Relaxed structures: Zn5S2Se3

In Zn5S2Se3, one Zn atom in 15 (site 3 of 3) was replaced by Fe, Cu or Ga. All runs used one cell of 30 atoms, in which the atoms and the lattice relaxed.

Zn5S2Se3 (Cm), relaxed in r2SCAN:
{"group": "Cm", "cell": {"a": 6.8, "b": 19.64, "c": 3.927, "beta": 125.26}, "sites": [["S", "4b", 0.2489, 0.4018, 0.7489], ["Se", "2a", 0.251, 0, 0.751], ["Se", "4b", 0.2508, 0.1998, 0.7508], ["Zn", "2a", 0.4897, 0.5, 0.9898], ["Zn", "4b", 0.014, 0.3999, 0.014], ["Zn", "4b", 0.491, 0.3047, 0.991]]}

Zn5S2Se3 (Cm), relaxed in PBEsol:
{"group": "Cm", "cell": {"a": 6.76, "b": 19.525, "c": 3.903, "beta": 125.25}, "sites": [["S", "4b", 0.2487, 0.4019, 0.7486], ["Se", "2a", 0.2511, 0, 0.7511], ["Se", "4b", 0.2509, 0.1998, 0.7509], ["Zn", "2a", 0.4895, 0.5, 0.9895], ["Zn", "4b", 0.0144, 0.3999, 0.0144], ["Zn", "4b", 0.4908, 0.3049, 0.9908]]}

Zn5S2Se3 (Cm), relaxed in r2SCAN+rVV10:
{"group": "Cm", "cell": {"a": 6.771, "b": 19.558, "c": 3.91, "beta": 125.26}, "sites": [["S", "4b", 0.2513, 0.0981, 0.2513], ["Se", "2a", 0.2489, 0.5, 0.2489], ["Se", "4b", 0.2492, 0.3002, 0.2492], ["Zn", "2a", 0.0102, 0, 0.0102], ["Zn", "4b", 0.0091, 0.1952, 0.0091], ["Zn", "4b", 0.4859, 0.1001, 0.9859]]}

Zn5S2Se3 (started in Cm), relaxed in HSE06:
{"group": "Imm2", "cell": {"a": 3.952, "b": 19.766, "c": 5.589}, "sites": [["S", "4d", 0, 0.4018, 0.2511], ["Se", "2a", 0, 0, 0.2489], ["Se", "4d", 0, 0.1998, 0.2493], ["Zn", "2b", 0, 0.5, 0.01], ["Zn", "4d", 0, 0.1001, 0.9864], ["Zn", "4d", 0, 0.3046, 0.0088]]}

Fe substituting for Zn (site 3 of 3) in Zn5S2Se3 (Cm), 1 in 15, spin-polarized, relaxed in r2SCAN:
30
Lattice="-3.9204 0.0008 5.5698 7.8405 0.0011 5.5696 -1.96 9.8145 2.7864" pbc="T T T"
Zn -0.002 0.001 0.058
S 0.001 1.923 1.403
Zn 1.964 1.96 2.707
Zn -1.968 5.979 2.83
Se -1.958 0.004 4.178
Se 5.876 0.005 4.178
Se -1.966 3.92 4.168
Se 1.964 3.918 4.168
S -1.965 7.885 4.179
Zn -0.002 7.846 5.481
Zn 0.006 0.002 5.628
Zn 3.916 0.006 5.63
Zn -3.922 3.827 5.624
Zn -0.003 3.83 5.608
Zn 3.924 3.824 5.617
Se 0.013 5.889 6.942
Se 3.905 5.89 6.947
S 0.003 1.93 6.967
S 3.916 1.927 6.975
Se -3.918 5.892 6.961
Se 0.003 9.808 6.954
Zn 1.957 1.97 8.284
Zn 5.879 1.963 8.277
Zn -1.951 5.979 8.402
Fe 1.958 6.006 8.42
Se 1.962 3.931 9.749
S -1.957 7.887 9.748
S 1.962 7.899 9.774
Zn -0.004 7.857 11.068
Zn 3.927 7.856 11.074

Fe substituting for Zn (site 3 of 3) in Zn5S2Se3 (Cm), 1 in 15, spin-polarized, relaxed in PBEsol:
30
Lattice="-3.8961 -0.0014 5.5211 7.7938 -0.0008 5.5223 -1.9476 9.7526 2.7585" pbc="T T T"
S 0 1.912 1.388
Zn 1.95 1.951 2.682
Zn -1.961 5.945 2.804
Zn -1.948 9.751 2.817
Se -1.949 3.899 4.134
Se 1.953 3.898 4.133
S -1.948 7.835 4.145
Zn 0.003 7.794 5.437
Zn 0.003 0 5.58
Zn -3.898 3.801 5.572
Zn 0.002 3.807 5.569
Zn 3.904 3.807 5.572
S 0.003 1.915 6.909
S 3.897 1.913 6.911
Se -3.9 5.852 6.895
Se 0.027 5.853 6.906
Se 3.86 5.854 6.91
Se 0.003 9.748 6.892
Se -3.895 9.75 6.894
Zn 5.846 1.95 8.205
Zn 1.949 1.957 8.21
Zn -1.944 5.944 8.327
Fe 1.941 5.955 8.346
Zn 1.949 9.749 8.343
Se 1.954 3.927 9.644
Se 1.949 -0.001 9.657
S -1.944 7.836 9.665
S 1.954 7.818 9.657
Zn 0.006 7.793 10.961
Zn 3.897 7.797 10.961

Fe substituting for Zn (site 3 of 3) in Zn5S2Se3 (Cm), 1 in 15, spin-polarized, relaxed in r2SCAN+rVV10:
30
Lattice="-3.9034 0.0008 5.5468 7.8064 0.001 5.5465 -1.9515 9.7725 2.7749" pbc="T T T"
Zn -0.002 0.001 0.058
S 0.001 1.914 1.398
Zn 1.956 1.952 2.695
Zn -1.96 5.954 2.819
Se -1.958 3.904 4.15
Se 1.956 3.901 4.15
Se -1.949 0.004 4.161
Se 5.85 0.005 4.16
S -1.957 7.852 4.162
Zn -0.002 7.812 5.457
Zn 0.006 0.002 5.604
Zn 3.899 0.005 5.607
Zn -3.905 3.809 5.601
Zn -0.003 3.812 5.585
Zn 3.907 3.806 5.594
S 0.003 1.921 6.938
S 3.898 1.917 6.947
Se -3.901 5.865 6.932
Se 0.014 5.863 6.913
Se 3.887 5.864 6.918
Se 0.003 9.765 6.924
Zn 1.948 1.963 8.249
Zn 5.854 1.955 8.242
Zn -1.941 5.954 8.368
Fe 1.949 5.983 8.387
Se 1.954 3.916 9.707
S -1.948 7.854 9.708
S 1.954 7.867 9.735
Zn -0.005 7.823 11.022
Zn 3.91 7.822 11.029

Cu substituting for Zn (site 3 of 3) in Zn5S2Se3 (Cm), 1 in 15, spin-polarized, relaxed in r2SCAN:
30
Lattice="-3.9083 0.0004 5.5469 7.8131 0.0002 5.5444 -1.9542 9.8052 2.774" pbc="T T T"
S -0.004 1.927 1.387
Zn 1.953 1.961 2.694
Zn -1.971 5.975 2.817
Zn -1.957 9.801 2.832
Se -1.956 3.922 4.158
Se 1.955 3.918 4.153
S -1.956 7.873 4.168
Zn 0.003 7.821 5.48
Zn -3.93 3.83 5.585
Zn 0.003 3.848 5.615
Zn 3.924 3.848 5.598
S 0 1.926 6.936
S 3.902 1.936 6.937
Se -3.91 5.886 6.923
Se 3.869 5.887 6.942
Se -3.91 9.8 6.924
Se 0 9.801 6.924
Se 3.9 9.799 6.926
Se 0.042 5.884 6.951
Zn 5.857 1.962 8.243
Zn 1.95 1.974 8.26
Zn -1.933 5.973 8.363
Cu 1.966 5.998 8.392
Zn -1.953 9.8 8.378
Zn 1.948 9.795 8.395
Se 1.947 3.959 9.666
S -1.952 7.874 9.711
S 1.946 7.858 9.688
Zn 0.016 7.825 11.012
Zn 3.883 7.838 10.996

Cu substituting for Zn (site 3 of 3) in Zn5S2Se3 (Cm), 1 in 15, spin-polarized, relaxed in PBEsol:
30
Lattice="-3.8831 -0.0003 5.516 7.7634 0.0001 5.514 -1.9412 9.7387 2.7577" pbc="T T T"
S -0.004 1.911 1.383
Zn 1.943 1.948 2.678
Zn -1.964 5.937 2.796
Zn -1.944 9.734 2.818
Se -1.946 3.897 4.133
Se 1.944 3.893 4.128
S -1.945 7.82 4.144
Zn 0.003 7.763 5.445
Zn -3.907 3.798 5.556
Zn 0.002 3.823 5.582
Zn 3.903 3.822 5.567
S 0.002 1.913 6.898
S 3.876 1.921 6.9
Se -3.884 5.843 6.884
Se 0.053 5.844 6.914
Se 3.833 5.848 6.906
Se -3.885 9.732 6.886
Se 0.003 9.732 6.884
Se 3.874 9.733 6.887
Zn 5.819 1.948 8.197
Zn 1.938 1.966 8.216
Zn -1.916 5.936 8.311
Cu 1.953 5.962 8.347
Zn -1.938 9.734 8.333
Zn 1.936 9.723 8.353
Se 1.936 3.944 9.61
S 1.936 7.795 9.632
S -1.938 7.821 9.656
Zn 0.02 7.769 10.946
Zn 3.857 7.782 10.933

Cu substituting for Zn (site 3 of 3) in Zn5S2Se3 (Cm), 1 in 15, spin-polarized, relaxed in r2SCAN+rVV10:
30
Lattice="-3.8905 0.0006 5.5216 7.7799 0 5.5208 -1.9458 9.7628 2.7615" pbc="T T T"
S -0.004 1.917 1.383
Zn 1.946 1.953 2.682
Zn -1.964 5.95 2.804
Zn -1.949 9.758 2.819
Se -1.948 3.905 4.139
Se 1.948 3.902 4.133
S -1.948 7.84 4.149
Zn 0.003 7.785 5.454
Zn -3.913 3.812 5.561
Zn 0.003 3.832 5.589
Zn 3.908 3.832 5.573
S 0.002 1.918 6.906
S 3.886 1.928 6.907
Se -3.892 5.86 6.892
Se 0.045 5.859 6.918
Se 3.851 5.861 6.912
Se -3.893 9.757 6.893
Se 0.001 9.758 6.892
Se 3.883 9.756 6.896
Zn 1.942 1.968 8.225
Zn 5.832 1.953 8.207
Zn -1.922 5.949 8.324
Zn -1.943 9.758 8.341
Cu 1.958 5.974 8.355
Zn 1.939 9.752 8.36
Se 1.941 3.946 9.623
S 1.939 7.823 9.646
S -1.943 7.841 9.667
Zn 3.867 7.803 10.948
Zn 0.016 7.79 10.962

Cu substituting for Zn (site 3 of 3) in Zn5S2Se3 (Cm), 1 in 15, spin-polarized, relaxed in HSE06:
30
Lattice="-3.9227 0.0034 5.5887 7.8594 0.0024 5.5986 -1.9622 9.8782 2.7997" pbc="T T T"
S -0.002 1.939 1.403
Zn 1.969 1.972 2.718
Zn -1.985 6.018 2.85
Zn -1.967 9.875 2.858
Se -1.964 3.949 4.191
Se 1.973 3.945 4.181
S -1.966 7.933 4.203
Zn 0.007 7.884 5.522
Zn -3.944 3.861 5.637
Zn 3.943 3.872 5.646
Zn 0.01 3.877 5.654
S 0.012 1.944 6.99
S 3.93 1.952 6.999
Se -3.925 5.932 6.984
Se 0.055 5.928 6.99
Se 3.89 5.927 7.001
Se -3.922 9.878 6.987
Se 0.011 9.873 6.981
Se 3.925 9.876 6.996
Zn 1.967 1.995 8.336
Zn 5.893 1.978 8.321
Zn -1.926 6.02 8.43
Zn -1.951 9.879 8.446
Cu 1.98 6.051 8.472
Zn 1.963 9.869 8.474
Se 1.976 3.991 9.754
S -1.95 7.936 9.786
S 1.969 7.929 9.79
Zn 0.018 7.898 11.112
Zn 3.913 7.906 11.107

Ga substituting for Zn (site 3 of 3) in Zn5S2Se3 (Cm), 1 in 15, spin-polarized, relaxed in r2SCAN:
30
Lattice="-3.9334 0.0066 5.5751 7.8726 0.0067 5.5792 -1.9666 9.9134 2.7993" pbc="T T T"
Zn -0.004 0.006 0.06
S 0.008 1.935 1.417
Zn 1.976 1.973 2.715
Zn -1.958 6.045 2.847
Se -1.958 0.024 4.195
Se -1.978 3.961 4.165
Se 1.972 3.959 4.163
S -1.976 7.972 4.185
Zn -0.002 7.945 5.481
Zn 0.011 0.01 5.636
Zn 3.931 0.07 5.64
Zn -0.004 3.85 5.598
Zn 3.924 3.858 5.625
Zn -3.915 3.859 5.656
Se -0.041 5.946 6.907
Se 3.985 5.952 6.913
S 0.007 1.95 6.97
S 3.927 1.978 6.992
Se -3.937 5.961 6.958
Se 0.008 9.908 6.97
Se 3.925 9.901 6.997
Zn 1.966 1.933 8.285
Zn 5.901 1.993 8.291
Zn -1.975 6.046 8.41
Ga 1.971 6.054 8.473
Se 1.982 3.842 9.803
S -1.961 7.969 9.757
S 1.978 8.126 9.852
Zn -0.011 7.967 11.088
Zn 3.958 7.974 11.117

Ga substituting for Zn (site 3 of 3) in Zn5S2Se3 (Cm), 1 in 15, spin-polarized, relaxed in PBEsol:
30
Lattice="-3.9186 0.0022 5.548 7.8346 0.0022 5.5462 -1.9593 9.8352 2.7779" pbc="T T T"
Zn -0.001 0.007 0.057
S 0.007 1.92 1.407
Zn 1.964 1.958 2.699
Zn -1.942 6 2.837
Se -1.97 3.928 4.143
Se 1.957 3.929 4.146
Se -1.954 0.016 4.167
S -1.967 7.913 4.16
Zn -0.008 7.887 5.449
Zn 0.003 0.008 5.608
Zn 3.915 0.05 5.606
Zn -3.896 3.825 5.626
Zn -0.01 3.814 5.574
Zn 3.9 3.817 5.597
S -0.001 1.931 6.94
Se -3.92 5.909 6.923
Se -0.049 5.9 6.878
Se 3.971 5.904 6.876
Se 0.001 9.831 6.932
Se 3.908 9.824 6.945
S 3.907 1.947 6.953
Zn 1.953 1.926 8.237
Zn 5.874 1.97 8.237
Zn -1.976 5.999 8.376
Ga 1.963 5.995 8.397
Se 1.966 3.839 9.744
S -1.962 7.907 9.709
S 1.965 8.008 9.768
Zn -0.018 7.897 11.018
Zn 3.937 7.893 11.042

Ga substituting for Zn (site 3 of 3) in Zn5S2Se3 (Cm), 1 in 15, spin-polarized, relaxed in r2SCAN+rVV10:
30
Lattice="-3.9152 0.0067 5.5496 7.837 0.007 5.5543 -1.9573 9.8717 2.7868" pbc="T T T"
Zn -0.004 0.007 0.059
S 0.008 1.925 1.411
Zn 1.968 1.965 2.703
Zn -1.951 6.021 2.836
Se -1.969 3.945 4.145
Se 1.963 3.943 4.142
Se -1.948 0.025 4.175
S -1.966 7.939 4.166
Zn -0.001 7.911 5.455
Zn 0.012 0.011 5.61
Zn 3.913 0.073 5.613
Zn -3.895 3.843 5.632
Zn -0.004 3.833 5.573
Zn 3.905 3.842 5.601
S 0.007 1.942 6.939
Se -3.92 5.935 6.926
Se -0.038 5.92 6.874
Se 3.965 5.926 6.882
Se 0.009 9.866 6.937
S 3.909 1.97 6.962
Se 3.908 9.858 6.965
Zn 1.957 1.924 8.247
Zn 5.875 1.985 8.252
Zn -1.965 6.022 8.372
Ga 1.962 6.031 8.441
S -1.951 7.936 9.712
Se 1.974 3.825 9.759
S 1.97 8.095 9.809
Zn -0.013 7.932 11.038
Zn 3.942 7.94 11.068
